Relaxed structures: SrMgSe2

Biaxial strain was applied to SrMgSe2 in the (0001) plane. Positive strain is tensile. Indices refer to the conventional cell of the ordered crystal (R-3m). On the cubic axes of the simpler crystal in which Mg and Sr aren't told apart, (0001) is of the type {111}. The atoms and the rest of the lattice relaxed, so that the only stress is the imposed one.

SrMgSe2 (R-3m), +0.75% biaxial strain in the (0001) plane, relaxed in PBEsol (VASP):
{"group": "R-3m", "cell": {"a": 4.156, "c": 20.054}, "sites": [["Mg", "3a", 0, 0, 0], ["Se", "6c", 0, 0, 0.2609], ["Sr", "3b", 0, 0, 0.5]]}

SrMgSe2 (R-3m), +1.5% biaxial strain in the (0001) plane, relaxed in PBEsol (VASP):
{"group": "R-3m", "cell": {"a": 4.187, "c": 19.938}, "sites": [["Mg", "3a", 0, 0, 0], ["Se", "6c", 0, 0, 0.2609], ["Sr", "3b", 0, 0, 0.5]]}

SrMgSe2 (R-3m), +1.5% biaxial strain in the (0001) plane, other dimensions held, relaxed in PBEsol (VASP):
{"group": "R-3m", "cell": {"a": 4.187, "c": 20.168}, "sites": [["Mg", "3a", 0, 0, 0], ["Se", "6c", 0, 0, 0.2608], ["Sr", "3b", 0, 0, 0.5]]}
